Computed properties of Au4MnO4 (I-42m)

This crystal was built from Au4VO4 (I-4; itself made from Ag4VO4 by substitution) by replacing V by Mn.

Method
GPAW relaxed the cell in PBE, with GPAW's PBE PAW data sets, plane waves to 800 eV, Gaussian smearing of 0.1 eV. A copy was also relaxed with the machine-learned potential CHGNet 0.3.0.

Computing times, on virtual CPUs of a shared server
Method | k-points | One run
PBE (GPAW) | 8×8×8 | 5.4 min on 8 CPUs
CHGNet 0.3.0 | n/a | under 1 s on 1 CPU
One run is the wall time to compute the 9-atom cell from scratch, at fixed geometry with those k-points, plus any analysis of its bands, orbitals and charges, which differs between methods.

The formation energy's elemental references include antiferromagnetic fcc Mn. The density of states is a broadened average over interpolated bands, and can be 20% or more from the value at the Fermi level itself. The spins were started parallel, and another order may lie lower.

Structure
The crystal is tetragonal (I-42m). Its primitive cell in fractional coordinates:
a, b, c = 6.271, 6.271, 6.271 Å; α, β, γ = 96.5°, 96.5°, 140.68°
O 0.6559 0.8865 0
O 0.8865 0.6559 0
O 0.1135 0.1135 0.7695
O 0.3441 0.3441 0.2305
Mn 0 0 0
Au 0.5 0.8359 0.3359
Au 0.5 0.1641 0.6641
Au 0.1641 0.5 0.6641
Au 0.8359 0.5 0.3359

Properties
Formation energy (eV/atom): PBE gives −0.400
Spin moment per atom (μB): PBE gives 0.08
Volume per atom (Å³): PBE gives 16.35, CHGNet 0.3.0 gives 15.68
Bulk modulus (GPa): CHGNet 0.3.0 gives 104
Density of states at E_F (states/eV per atom): PBE gives 0.41

It has no band gap in PBE, and the states at the Fermi level are mainly Mn d and O p.

Stability
At 0 K, CHGNet 0.3.0 finds no imaginary vibration in a supercell of 72 atoms.